Trigonal AgNa3O2 from first principles

This crystal was derived from AgCu3O2 (R-3m; itself made from Cu2O by substitution) by replacing Cu by Na.

Method
VASP relaxed the cell in PBEsol, with PBE PAW potentials (O, Na_pv, Ag), a 520 eV cutoff, Gaussian smearing of 0.1 eV. A copy was also relaxed with the machine-learned potential MACE-MPA-0 and LDA (Quantum ESPRESSO).

Computing times, on virtual CPUs of a shared server
Method | k-points | One run
PBEsol (VASP) | 8×8×8 | not given
LDA (Quantum ESPRESSO) | 8×8×8 | 52 s on 6 CPUs
MACE-MPA-0 | n/a | under 1 s on 1 CPU
One run is the wall time to compute the 6-atom cell from scratch, at fixed geometry with those k-points, plus any analysis of its bands, orbitals and charges, which differs between methods.

The cell's proportions changed by 49% as it relaxed. A machine-learned potential finds that this structure, once disturbed, distorts and gains at least 115 meV per atom.

Structure
The crystal is trigonal (R-3m). Its primitive cell in extended XYZ format, in Å:
6
Lattice="3.5979 2.0773 2.6177 -3.5979 2.0773 2.6177 0 -4.1545 2.6177" pbc="T T T"
O 0 0 5.853
O 0 0 2
Na 0 2.077 2.618
Na 1.799 -1.039 2.618
Na -1.799 -1.039 2.618
Ag 0 0 0

Stability
At 0 K, PBEsol finds it unstable, with imaginary vibration at the zone centre (down to 72i cm⁻¹).

Properties
Property | PBEsol | MACE-MPA-0 | LDA
Band gap (eV) | 1.31 | n/a | 1.37
Formation energy (eV/atom) | −0.870 | −0.946 | n/a
Volume per atom (Å³) | 19.56 | 20.63 | 18.66
Harmonic-mean electron mass (m_e) | 0.762 | n/a | n/a
Highest TO phonon at Γ (cm⁻¹) | 510 | 468 | n/a

In PBEsol the gap is indirect; the valence edge is mainly O p and Ag d; the conduction edge is mainly Ag d and Na s.